Crystal record: NbWHf2Ge8 (Pmmm)

NbWHf2Ge8 was derived from NbWMo2Ge8 (Pmmm; itself made from WMoSi4 by substitution) by replacing Mo by Hf.

PBEsol: plane-wave DFT (GPAW), gave the structure
PET-OMAD-S: machine-learned potential, relaxed for itself
PBE+rVV10L: plane-wave DFT (VASP), relaxed for itself

Computing times, on virtual CPUs of a shared server
Method | k-points | One run
PBEsol (GPAW) | 10×5×4 | 2 min on 6 CPUs
PBE+rVV10L (VASP) | 10×5×4 | not given
PET-OMAD-S | n/a | under 1 s on 1 CPU
One run is the wall time to compute the 12-atom cell from scratch, at fixed geometry with those k-points, plus any analysis of its bands, orbitals and charges, which differs between methods.

The density of states is a broadened average over interpolated bands, and can be 20% or more from the value at the Fermi level itself.

Orthorhombic, Pmmm (No. 47), with a = 3.356 Å, b = 6.733 Å, c = 8.688 Å
Ge 2t (1/2, 1/2, 0.179), 4u (0, 0.246, 0.344), 2s (1/2, 0, 0.181)
Nb 1h (1/2, 1/2, 1/2)
Hf 2m (0, 0.250, 0)
W 1d (1/2, 0, 1/2)

Property | Method and value
Formation energy (eV/atom) | PBEsol gives −0.304, PET-OMAD-S gives −0.303, PBE+rVV10L gives −0.242
Volume per atom (Å³) | PBEsol gives 16.36, PET-OMAD-S gives 16.36, PBE+rVV10L gives 16.92
Bulk modulus (GPa) | PET-OMAD-S gives 136
Density of states within 0.4 eV of E_F (states/eV per atom) | PBEsol gives 0.41, PBE+rVV10L gives 0.43

It has no band gap in PBEsol.

At 0 K, PET-OMAD-S finds no imaginary vibration in a supercell of 24 atoms.